Relaxed structures: In2BiSb

In In2BiSb, every Sb atom was replaced by N, P or As. Each began in the structure of In2BiSb, and the atoms and the lattice relaxed within its symmetry.

In2BiSb (P-4m2), relaxed in PBEsol+D3 (GPAW):
{"group": "P-4m2", "cell": {"a": 4.643, "c": 6.521}, "sites": [["Bi", "1d", 0, 0, 0.5], ["In", "2g", 0, 0.5, 0.243], ["Sb", "1b", 0.5, 0.5, 0]]}

In2BiSb (P-4m2), relaxed in SCAN+rVV10 (VASP):
{"group": "P-4m2", "cell": {"a": 4.682, "c": 6.573}, "sites": [["Bi", "1d", 0, 0, 0.5], ["In", "2g", 0, 0.5, 0.2443], ["Sb", "1b", 0.5, 0.5, 0]]}

In2BiSb (P-4m2), relaxed in HSE06 (VASP):
{"group": "P-4m2", "cell": {"a": 4.709, "c": 6.622}, "sites": [["Bi", "1d", 0, 0, 0.5], ["In", "2g", 0, 0.5, 0.2435], ["Sb", "1b", 0.5, 0.5, 0]]}

In2BiSb (P-4m2), relaxed in LDA (SIESTA):
{"group": "P-4m2", "cell": {"a": 4.66, "c": 6.552}, "sites": [["Bi", "1d", 0, 0, 0.5], ["In", "2g", 0, 0.5, 0.2434], ["Sb", "1b", 0.5, 0.5, 0]]}

In2BiP (P-4m2), relaxed in r2SCAN (VASP):
{"group": "P-4m2", "cell": {"a": 4.458, "c": 6.37}, "sites": [["Bi", "1d", 0, 0, 0.5], ["In", "2g", 0, 0.5, 0.2185], ["P", "1b", 0.5, 0.5, 0]]}

In2BiP (P-4m2), relaxed in PBEsol (VASP):
{"group": "P-4m2", "cell": {"a": 4.435, "c": 6.332}, "sites": [["Bi", "1d", 0, 0, 0.5], ["In", "2g", 0, 0.5, 0.2179], ["P", "1b", 0.5, 0.5, 0]]}

In2BiP (P-4m2), relaxed in PBEsol+D3 (GPAW):
{"group": "P-4m2", "cell": {"a": 4.404, "c": 6.247}, "sites": [["Bi", "1d", 0, 0, 0.5], ["In", "2g", 0, 0.5, 0.2177], ["P", "1b", 0.5, 0.5, 0]]}

In2BiP (P-4m2), relaxed in SCAN+rVV10 (VASP):
{"group": "P-4m2", "cell": {"a": 4.411, "c": 6.339}, "sites": [["Bi", "1d", 0, 0, 0.5], ["In", "2g", 0, 0.5, 0.22], ["P", "1b", 0.5, 0.5, 0]]}

In2BiP (P-4m2), relaxed in HSE06 (VASP):
{"group": "P-4m2", "cell": {"a": 4.447, "c": 6.37}, "sites": [["Bi", "1d", 0, 0, 0.5], ["In", "2g", 0, 0.5, 0.2189], ["P", "1b", 0.5, 0.5, 0]]}

In2BiP (P-4m2), relaxed in LDA (SIESTA):
{"group": "P-4m2", "cell": {"a": 4.417, "c": 6.298}, "sites": [["Bi", "1d", 0, 0, 0.5], ["In", "2g", 0, 0.5, 0.219], ["P", "1b", 0.5, 0.5, 0]]}

In2BiAs (P-4m2), relaxed in r2SCAN (VASP):
{"group": "P-4m2", "cell": {"a": 4.544, "c": 6.448}, "sites": [["As", "1b", 0.5, 0.5, 0], ["Bi", "1d", 0, 0, 0.5], ["In", "2g", 0, 0.5, 0.2266]]}

In2BiAs (P-4m2), relaxed in PBEsol (VASP):
{"group": "P-4m2", "cell": {"a": 4.524, "c": 6.417}, "sites": [["As", "1b", 0.5, 0.5, 0], ["Bi", "1d", 0, 0, 0.5], ["In", "2g", 0, 0.5, 0.2261]]}

In2BiAs (P-4m2), relaxed in PBEsol+D3 (GPAW):
{"group": "P-4m2", "cell": {"a": 4.487, "c": 6.334}, "sites": [["As", "1b", 0.5, 0.5, 0], ["Bi", "1d", 0, 0, 0.5], ["In", "2g", 0, 0.5, 0.2261]]}

In2BiAs (P-4m2), relaxed in SCAN+rVV10 (VASP):
{"group": "P-4m2", "cell": {"a": 4.506, "c": 6.38}, "sites": [["As", "1b", 0.5, 0.5, 0], ["Bi", "1d", 0, 0, 0.5], ["In", "2g", 0, 0.5, 0.2272]]}

In2BiAs (P-4m2), relaxed in HSE06 (VASP):
{"group": "P-4m2", "cell": {"a": 4.533, "c": 6.456}, "sites": [["As", "1b", 0.5, 0.5, 0], ["Bi", "1d", 0, 0, 0.5], ["In", "2g", 0, 0.5, 0.2269]]}

In2BiAs (P-4m2), relaxed in LDA (SIESTA):
{"group": "P-4m2", "cell": {"a": 4.504, "c": 6.377}, "sites": [["As", "1b", 0.5, 0.5, 0], ["Bi", "1d", 0, 0, 0.5], ["In", "2g", 0, 0.5, 0.227]]}

In2BiAs (P-4m2), held on the lattice of In2BiSb, relaxed in r2SCAN (VASP):
{"group": "P-4m2", "cell": {"a": 4.714, "c": 6.644}, "sites": [["As", "1b", 0.5, 0.5, 0], ["Bi", "1d", 0, 0, 0.5], ["In", "2g", 0, 0.5, 0.2276]]}

In2BiAs (P-4m2), held on the lattice of In2BiSb, relaxed in PBEsol (VASP):
{"group": "P-4m2", "cell": {"a": 4.689, "c": 6.597}, "sites": [["As", "1b", 0.5, 0.5, 0], ["Bi", "1d", 0, 0, 0.5], ["In", "2g", 0, 0.5, 0.2269]]}

In2BiAs (P-4m2), held on the lattice of In2BiSb, relaxed in PBEsol+D3 (GPAW):
{"group": "P-4m2", "cell": {"a": 4.644, "c": 6.526}, "sites": [["As", "1b", 0.5, 0.5, 0], ["Bi", "1d", 0, 0, 0.5], ["In", "2g", 0, 0.5, 0.2271]]}

In2BiAs (P-4m2), held on the lattice of In2BiSb, relaxed in SCAN+rVV10 (VASP):
{"group": "P-4m2", "cell": {"a": 4.683, "c": 6.572}, "sites": [["As", "1b", 0.5, 0.5, 0], ["Bi", "1d", 0, 0, 0.5], ["In", "2g", 0, 0.5, 0.2273]]}

In2BiAs (P-4m2), held on the lattice of In2BiSb, relaxed in HSE06 (VASP):
{"group": "P-4m2", "cell": {"a": 4.706, "c": 6.625}, "sites": [["As", "1b", 0.5, 0.5, 0], ["Bi", "1d", 0, 0, 0.5], ["In", "2g", 0, 0.5, 0.2278]]}

In2BiAs (P-4m2), held on the lattice of In2BiSb, relaxed in LDA (SIESTA):
{"group": "P-4m2", "cell": {"a": 4.658, "c": 6.554}, "sites": [["As", "1b", 0.5, 0.5, 0], ["Bi", "1d", 0, 0, 0.5], ["In", "2g", 0, 0.5, 0.2278]]}
